Relaxed structures: MoNi4

A uniaxial stress strained MoNi4 along [110]. Positive strain is tensile. The atoms and the rest of the lattice relaxed, so that the only stress is the imposed one.

MoNi4 (I4/m), -1.5% uniaxial strain along [110], relaxed in r2SCAN (VASP):
{"group": "C2/m", "cell": {"a": 7.906, "b": 3.551, "c": 5.612, "beta": 134.19}, "sites": [["Mo", "2a", 0, 0, 0], ["Ni", "4i", 0.0991, 0.5, 0.7973], ["Ni", "4i", 0.1989, 0, 0.6]]}

MoNi4 (I4/m), -1.5% uniaxial strain along [110], relaxed in PBEsol (VASP):
{"group": "C2/m", "cell": {"a": 7.873, "b": 3.538, "c": 5.59, "beta": 134.2}, "sites": [["Mo", "2a", 0, 0, 0], ["Ni", "4i", 0.0993, 0.5, 0.7978], ["Ni", "4i", 0.1991, 0, 0.5999]]}

MoNi4 (I4/m), -0.75% uniaxial strain along [110], relaxed in r2SCAN (VASP):
{"group": "C2/m", "cell": {"a": 7.966, "b": 3.536, "c": 5.645, "beta": 134.61}, "sites": [["Mo", "2a", 0, 0, 0], ["Ni", "4i", 0.0991, 0.5, 0.7976], ["Ni", "4i", 0.1987, 0, 0.5997]]}

MoNi4 (I4/m), -0.75% uniaxial strain along [110], relaxed in PBEsol (VASP):
{"group": "C2/m", "cell": {"a": 7.933, "b": 3.524, "c": 5.622, "beta": 134.61}, "sites": [["Mo", "2a", 0, 0, 0], ["Ni", "4i", 0.0993, 0.5, 0.798], ["Ni", "4i", 0.1989, 0, 0.5997]]}

MoNi4 (I4/m), +0.75% uniaxial strain along [110], relaxed in r2SCAN (VASP):
{"group": "C2/m", "cell": {"a": 8.017, "b": 3.508, "c": 5.682, "beta": 134.63}, "sites": [["Mo", "2a", 0, 0, 0], ["Ni", "4i", 0.0992, 0.5, 0.7978], ["Ni", "4i", 0.1987, 0, 0.5995]]}

MoNi4 (I4/m), +0.75% uniaxial strain along [110], relaxed in PBEsol (VASP):
{"group": "C2/m", "cell": {"a": 7.984, "b": 3.497, "c": 5.659, "beta": 134.64}, "sites": [["Mo", "2a", 0, 0, 0], ["Ni", "4i", 0.0995, 0.5, 0.7982], ["Ni", "4i", 0.1989, 0, 0.5994]]}

MoNi4 (I4/m), +1.5% uniaxial strain along [110], relaxed in r2SCAN (VASP):
{"group": "C2/m", "cell": {"a": 8.009, "b": 3.494, "c": 5.691, "beta": 134.29}, "sites": [["Mo", "2a", 0, 0, 0], ["Ni", "4i", 0.0994, 0.5, 0.7978], ["Ni", "4i", 0.1988, 0, 0.5996]]}

MoNi4 (I4/m), +1.5% uniaxial strain along [110], relaxed in PBEsol (VASP):
{"group": "C2/m", "cell": {"a": 7.976, "b": 3.483, "c": 5.668, "beta": 134.3}, "sites": [["Mo", "2a", 0, 0, 0], ["Ni", "4i", 0.0996, 0.5, 0.7983], ["Ni", "4i", 0.199, 0, 0.5994]]}

MoNi4 (I4/m), +1.5% uniaxial strain along [110], other dimensions held, relaxed in r2SCAN (VASP):
{"group": "C2/m", "cell": {"a": 8.026, "b": 3.522, "c": 5.718, "beta": 134.57}, "sites": [["Mo", "2a", 0, 0, 0], ["Ni", "4i", 0.0994, 0.5, 0.7984], ["Ni", "4i", 0.1988, 0, 0.5995]]}

MoNi4 (I4/m), +1.5% uniaxial strain along [110], other dimensions held, relaxed in PBEsol (VASP):
{"group": "C2/m", "cell": {"a": 7.993, "b": 3.511, "c": 5.695, "beta": 134.57}, "sites": [["Mo", "2a", 0, 0, 0], ["Ni", "4i", 0.0996, 0.5, 0.7988], ["Ni", "4i", 0.199, 0, 0.5994]]}
